Relaxed structures: ZrSi3C2Ge2

In ZrSi3C2Ge2, every Zr atom was replaced by Hf or Pb. Each began in the structure of ZrSi3C2Ge2, and the atoms and the lattice relaxed within its symmetry.

PbSi3C2Ge2 (R3m), unstable to distortion according to a learned potential, relaxed in PBEsol (VASP):
{"group": "R3m", "cell": {"a": 3.162, "c": 44.896}, "sites": [["C", "3a", 0, 0, 0.4947], ["C", "3a", 0, 0, 0.7731], ["Ge", "3a", 0, 0, 0.2276], ["Ge", "3a", 0, 0, 0.9827], ["Pb", "3a", 0, 0, 0.7191], ["Si", "3a", 0, 0, 0.1731], ["Si", "3a", 0, 0, 0.4507], ["Si", "3a", 0, 0, 0.9291]]}
